Monoclinic WMoCAs from first principles

This crystal was derived from WMoN2 (Pmm2; itself made from WN by substitution) by replacing 50% of the N by C in an ordered pattern, then replacing N by As.

How was it computed?
We optimised the atoms and lattice with plane-wave r2SCAN in VASP, keeping the symmetry. For comparison we relaxed it with revTPSS (VASP).

Computing times, on virtual CPUs of a shared server
Method | k-points | One run
r2SCAN (VASP) | 11×11×8 | not given
r2SCAN (GPAW) | 11×11×8 | 16 min on 8 CPUs
revTPSS (VASP) | 11×11×8 | not given
One run is the wall time to compute the 8-atom cell from scratch, at fixed geometry with those k-points, plus any analysis of its bands, orbitals and charges, which differs between methods.

A machine-learned potential finds that this structure, once disturbed, distorts and gains at least 227 meV per atom. The density of states is a broadened average over interpolated bands, and can be 20% or more from the value at the Fermi level itself. The formation energy's elemental references include diamond-cubic C.

Where are the atoms?
data_WMoCAs
_symmetry_space_group_name_H-M 'Cm'
_symmetry_Int_Tables_number 8
_cell_length_a 6.248
_cell_length_b 6.351
_cell_length_c 6.226
_cell_angle_alpha 90
_cell_angle_beta 119.82
_cell_angle_gamma 90
loop_
_atom_site_label
_atom_site_fract_x
_atom_site_fract_y
_atom_site_fract_z
C1 0.1633 0 0.8278
As1 0.6483 0 0.826
C2 0.1708 0 0.3398
As2 0.6445 0 0.3201
Mo1 0.0087 0.2274 0.0029
W1 0.0112 0.2266 0.507

What is known of its stability?
In r2SCAN it is unstable against its elements.

What does the calculation predict?
Formation energy (eV/atom): r2SCAN gives 0.279, revTPSS gives 0.222
Volume per atom (Å³): r2SCAN gives 13.40, revTPSS gives 13.15
Density of states at E_F (states/eV per atom): r2SCAN gives 0.38, revTPSS gives 0.39

It has no band gap in r2SCAN, and the states at the Fermi level are mainly Mo d and W d. The machine-learned potential MACE-MPA-0 has no result, as it relaxes the crystal to another structure.